Computed properties of VRuFePt (Pmmm)

The starting structure is a calculated one from the Alexandria database (agm005213904).

We optimised the atoms and lattice with plane-wave r2SCAN in VASP, keeping the symmetry. For comparison we relaxed it with the machine-learned potential MACE-MPA-0.

Computing times, on virtual CPUs of a shared Intel Xeon server
Method | k-points | One run
r2SCAN (VASP) | 11×10×10 | not given
r2SCAN (GPAW) | 11×10×10 | 9 min on 8 CPUs
OFR2 (VASP) | 11×10×10 | not given
MACE-MPA-0 | n/a | under 1 s on 1 CPU
One run is the wall time to compute the 4-atom cell from scratch, at fixed geometry with those k-points, plus any analysis of its bands, orbitals and charges, which differs between methods.

r2SCAN tends to overstate a metal's moments. Bulk VRuFePt was computed with parallel spins. At its relaxed geometry under PBEsol, the lower of two antiparallel starts ends within 15 meV per magnetic atom, so the true order is left open. That test may not hold for r2SCAN, which finds much larger moments.

Orthorhombic, Pmmm (No. 47), with a = 3.598 Å, b = 3.826 Å, c = 3.979 Å
V 1a (0, 0, 0)
Fe 1g (0, 1/2, 1/2)
Ru 1f (1/2, 1/2, 0)
Pt 1d (1/2, 0, 1/2)

Formation energy (eV/atom): MACE-MPA-0 gives −0.295
Volume per atom (Å³): MACE-MPA-0 gives 13.48
Bulk modulus (GPa): MACE-MPA-0 gives 224

RPA@PBEsol in the program VASP has no result, as its orbitals don't keep the cell's spin state.

At 0 K, MACE-MPA-0 finds a vibration that is very soft or unstable.